HfZr2N3 (Cmmm)

This crystal was derived from HfZr2N3 (Cmcm; itself made from ZrN by substitution) by rearranging the Zr and Hf atoms into a pattern of space group Cmmm.

PBEsol: plane-wave DFT (VASP), gave the structure
PET-OMat-S: machine-learned potential, relaxed for itself

Computing times, on virtual CPUs of a shared server
Method | k-points | One run
PBEsol (VASP) | 8×8×8 | 3.6 min on 4 CPUs
r2SCAN (VASP) | 8×8×8 | 7 min on 8 CPUs
PET-OMat-S | n/a | under 1 s on 1 CPU
One run is the wall time to compute the 12-atom cell from scratch, at fixed geometry with those k-points, plus any analysis of its bands, orbitals and charges, which differs between methods.

The density of states is a broadened average over interpolated bands, and can be 20% or more from the value at the Fermi level itself. The k-mesh alone can make changes of about 3% in the density of states, so its trend here is hardly resolved.

The crystal is orthorhombic, Cmmm (No. 65), with a = 4.535 Å, b = 13.594 Å, c = 4.535 Å. Its sites are N 4j (0, 0.3304, 1/2), 2d (0, 0, 1/2), 4i (0, 0.1671, 0), 2b (0, 1/2, 0); Zr 4i (0, 0.3341, 0), 2c (0, 1/2, 1/2), 2a (0, 0, 0); Hf 4j (0, 0.1654, 1/2).

Method | Formation energy (eV/atom) | Volume per atom (Å³) | Bulk modulus (GPa) | Density of states within 0.4 eV of E_F (states/eV per atom)
PBEsol | −1.971 | 11.65 | n/a | 0.31
PET-OMat-S | −1.813 | 11.97 | 244 | n/a

It has no band gap in PBEsol, and the states at the Fermi level are mainly Zr d, Hf d and N p.

At 0 K, PET-OMat-S finds no imaginary vibration in a supercell of 24 atoms. In PBEsol another ordering, of space group I4/mmm, lies 4 meV/atom lower.